Crystal record: HfZrGeP (R3m)

HfZrGeP was modelled from HfZrAsP (R3m) by replacing As by Ge.

We optimised the atoms and lattice with plane-wave r2SCAN in our DFT code, keeping the symmetry. For comparison we relaxed it with PBEsol (our DFT code).

Computing times, on virtual CPUs of a shared AMD EPYC server
Method | k-points | One run
r2SCAN (our DFT code) | 12×12×12 | 1.7 min on 1 CPU
PBEsol (our DFT code) | 12×12×12 | 63 s on 1 CPU
MS-B86bl (VASP) | 12×12×12 | not given
LAK (VASP) | 12×12×12 | not given
HSE06 (our DFT code) | 10×10×10 | 50 s on 8 CPUs
HISS (our DFT code) | 10×10×10 | 49 s on 8 CPUs
One run is the wall time to compute the 4-atom cell from scratch, at fixed geometry with those k-points, plus any analysis of its bands, orbitals and charges, which differs between methods.

The formation energy's elemental references include orthorhombic P. The plasma energy is the unscreened one, from the bands' slopes on the Fermi surface, which was sampled on a fine grid of its own, and not on the k-mesh. It is not the plasmon's energy, which is shifted by transitions between bands. Among metals that have been measured, Drude fits to optical data mostly come within 10% of such values for simple and noble metals. They are up to about 40% lower for transition metals and their compounds, and lower still for strongly correlated ones. The mean over directions is a root mean square. Spin-orbit coupling can matter with Hf: in tests on metals with 5d elements, it lowered the plasma energy by 5% typically and 17% at most. The resistivity is only the part that phonons cause in a perfect, ordered crystal, by the Boltzmann equation with harmonic phonons and no thermal expansion. In tests, half of 74 compounds measured 1.1 to 2 times r2SCAN's value, or 1.2 to 2.1 times PBEsol's, in part from their defects. A quarter measured more, carbides often several times as much, and a few about a third less than was computed. Spin-orbit coupling is left out, and can matter with Hf: in tests with Ta, W, Re, Ir and Pt, leaving it out put the resistivity 4 to 36% low. With a mean free path under about 3 nm a real metal's resistivity begins to saturate. That is left out, and may be why PBEsol puts titanium's and vanadium's about 25% high. Vanadium's is 60% high in r2SCAN, which makes its coupling too strong. The mean over directions is the inverse of the mean conductivity, and is near a polycrystal's value.

The crystal is trigonal, R3m (No. 160, hexagonal axes), with a = 3.737 Å, c = 19.284 Å. Its sites are P 3a (0, 0, 0.5948); Ge 3a (0, 0, 0.4236); Zr 3a (0, 0, 0.1811); Hf 3a (0, 0, 0.0012).

Method | Formation energy (eV/atom) | Volume per atom (Å³) | Resistivity from phonons at 300 K (mean over directions), in μΩ cm | Drude plasma energy (mean over directions), in eV
r2SCAN | −1.029 | 19.44 | n/a | 3.01
PBEsol | −0.998 | 18.75 | 57 | 3.85

It has no band gap in r2SCAN, and the states at the Fermi level are mainly Zr d, Hf d and Ge p. It has none in HSE06 or HISS either.

At 0 K, r2SCAN finds no imaginary vibration in a supercell of 256 atoms.